Relaxed structures: PtGeTe

One point defect at a time was put into PtGeTe: Ge vacancy; Te vacancy; Ge interstitial. The perfect cell has 24 atoms. Its lattice was held, and the atoms relaxed.

A neutral Ge vacancy in PtGeTe (P213), 24-atom cell, relaxed in r2SCAN:
{"group": "R3", "cell": {"a": 8.904, "c": 21.811}, "sites": [["Ge", "3a", 0, 0, 0.8097], ["Ge", "9b", 0.0101, 0.2524, 0.5621], ["Ge", "9b", 0.0878, 0.4207, 0.7308], ["Pt", "3a", 0, 0, 0.0068], ["Pt", "3a", 0, 0, 0.5058], ["Pt", "9b", 0.0069, 0.49, 0.4976], ["Pt", "9b", 0.1476, 0.3362, 0.3309], ["Te", "3a", 0, 0, 0.2031], ["Te", "3a", 0, 0, 0.6846], ["Te", "9b", 0.004, 0.7488, 0.9372], ["Te", "9b", 0.0885, 0.6711, 0.1011]]}

A neutral Ge vacancy in PtGeTe (P213), 24-atom cell, relaxed in PBEsol:
{"group": "R3", "cell": {"a": 8.845, "c": 21.665}, "sites": [["Ge", "3a", 0, 0, 0.8095], ["Ge", "9b", 0.0081, 0.2521, 0.562], ["Ge", "9b", 0.0879, 0.4198, 0.7305], ["Pt", "3a", 0, 0, 0.0064], ["Pt", "3a", 0, 0, 0.5058], ["Pt", "9b", 0.0001, 0.4804, 0.9974], ["Pt", "9b", 0.0065, 0.4908, 0.4976], ["Te", "3a", 0, 0, 0.2046], ["Te", "3a", 0, 0, 0.6835], ["Te", "9b", 0.0049, 0.7494, 0.9375], ["Te", "9b", 0.0878, 0.6698, 0.1013]]}

A neutral Te vacancy in PtGeTe (P213), 24-atom cell, relaxed in r2SCAN:
{"group": "R3", "cell": {"a": 8.904, "c": 21.811}, "sites": [["Ge", "3a", 0, 0, 0.3185], ["Ge", "3a", 0, 0, 0.8118], ["Ge", "9b", 0.0003, 0.2523, 0.5614], ["Ge", "9b", 0.0043, 0.2475, 0.0648], ["Pt", "3a", 0, 0, 0.0067], ["Pt", "3a", 0, 0, 0.5073], ["Pt", "9b", 0.0129, 0.4908, 0.9968], ["Pt", "9b", 0.014, 0.4909, 0.4968], ["Te", "3a", 0, 0, 0.687], ["Te", "9b", 0.0836, 0.6699, 0.1045], ["Te", "9b", 0.0852, 0.6705, 0.6025]]}

A neutral Te vacancy in PtGeTe (P213), 24-atom cell, relaxed in PBEsol:
{"group": "R3", "cell": {"a": 8.845, "c": 21.665}, "sites": [["Ge", "3a", 0, 0, 0.3189], ["Ge", "3a", 0, 0, 0.8126], ["Ge", "9b", 0.0027, 0.2469, 0.0644], ["Ge", "9b", 0.0821, 0.414, 0.2279], ["Pt", "3a", 0, 0, 0.0062], ["Pt", "3a", 0, 0, 0.507], ["Pt", "9b", 0.0121, 0.4908, 0.997], ["Pt", "9b", 0.0133, 0.4912, 0.497], ["Te", "3a", 0, 0, 0.6868], ["Te", "9b", 0.0832, 0.6689, 0.1045], ["Te", "9b", 0.0847, 0.6698, 0.6026]]}

A neutral Ge interstitial in PtGeTe (P213), 24-atom cell, relaxed in r2SCAN:
25
Lattice="6.2963 0 6.2963 0 6.2963 6.2963 0 -6.2963 6.2963" pbc="T T T"
Ge 0.732 -0.831 2.372
Pt 3.037 -0.196 3.235
Ge 2.368 0.756 5.49
Te 0.724 -2.381 5.557
Te 0.763 3.947 5.829
Pt 0.052 0.138 6.343
Pt 0.033 -6.232 6.384
Te 3.896 -0.805 7.074
Te 2.314 -4.275 8.392
Ge 0.811 -0.36 8.554
Te 2.292 2.35 8.691
Ge 5.659 3.096 9.161
Pt 6.118 -3.089 9.381
Pt 3.082 -0.03 9.566
Pt 1.486 -2.293 9.686
Ge 3.897 -2.443 10.233
Te 5.504 0.686 10.218
Ge 3.693 3.9 10.296
Ge 2.34 0.748 11.81
Pt 3.217 -3.279 12.506
Pt 3.234 3.013 12.483
Ge 5.435 -4.028 13.177
Te 3.916 -0.839 13.352
Ge 5.427 2.341 13.4
Te 5.436 0.75 16.536

A neutral Ge interstitial in PtGeTe (P213), 24-atom cell, relaxed in PBEsol:
25
Lattice="6.2542 0 6.2542 0 6.2542 6.2542 0 -6.2542 6.2542" pbc="T T T"
Pt 0.024 0.055 0.08
Ge 0.734 -0.846 2.345
Pt 3.013 -0.182 3.207
Ge 2.345 0.758 5.445
Te 0.735 -2.357 5.507
Te 0.725 3.901 5.801
Pt 0.05 0.123 6.295
Te 3.872 -0.811 7.038
Te 2.195 -4.286 8.297
Ge 0.817 -0.368 8.501
Te 2.292 2.339 8.617
Ge 5.635 3.135 9.085
Pt 6.096 -3.081 9.321
Pt 3.081 -0.023 9.499
Pt 1.545 -2.293 9.652
Te 5.481 0.709 10.145
Ge 3.928 -2.388 10.184
Ge 3.676 3.899 10.25
Ge 2.309 0.742 11.714
Pt 3.182 -3.246 12.413
Pt 3.199 2.99 12.412
Ge 5.39 -4.003 13.083
Te 3.895 -0.839 13.266
Ge 5.356 2.285 13.347
Te 5.386 0.749 16.432
